Relaxed structures: Rb2SrSn2Se4

In Rb2SrSn2Se4, a fraction x of the Sn atoms was replaced by Pb. Every composition used one cell of 9 atoms with 2 of these sites, and the atoms and the lattice relaxed.

Rb2SrSn2Se4 (C2/m), relaxed in vdW-DF3-opt1 (Quantum ESPRESSO):
{"group": "C2/m", "cell": {"a": 17.83, "b": 4.196, "c": 8.679, "beta": 118.37}, "sites": [["Rb", "4i", 0.1146, 0, 0.5449], ["Se", "4i", 0.0402, 0.5, 0.7855], ["Se", "4i", 0.1911, 0, 0.2575], ["Sn", "4i", 0.1965, 0.5, 0.0522], ["Sr", "2a", 0, 0, 0]]}

Rb2SrSnPbSe4 (Cm), relaxed in PBEsol (our DFT code):
{"group": "Cm", "cell": {"a": 18.177, "b": 4.238, "c": 8.705, "beta": 117.95}, "sites": [["Pb", "2a", 0.1936, 0.5, 0.0437], ["Rb", "2a", 0.1148, 0, 0.5491], ["Rb", "2a", 0.3822, 0.5, 0.4535], ["Se", "2a", 0.0339, 0.5, 0.777], ["Se", "2a", 0.1891, 0, 0.2579], ["Se", "2a", 0.3127, 0.5, 0.7529], ["Se", "2a", 0.4613, 0, 0.2129], ["Sn", "2a", 0.31, 0, 0.9527], ["Sr", "2a", 0.0024, 0, 0.0003]]}

Rb2SrSnPbSe4 (Cm), relaxed in vdW-DF3-opt1 (Quantum ESPRESSO):
{"group": "Cm", "cell": {"a": 18.121, "b": 4.229, "c": 8.657, "beta": 118.36}, "sites": [["Pb", "2a", 0.1939, 0.5, 0.0462], ["Rb", "2a", 0.1135, 0, 0.5493], ["Rb", "2a", 0.3837, 0.5, 0.4525], ["Se", "2a", 0.0324, 0.5, 0.7749], ["Se", "2a", 0.1907, 0, 0.2642], ["Se", "2a", 0.3112, 0.5, 0.7465], ["Se", "2a", 0.4627, 0, 0.2155], ["Sn", "2a", 0.3095, 0, 0.9502], ["Sr", "2a", 0.0024, 0, 0.0006]]}
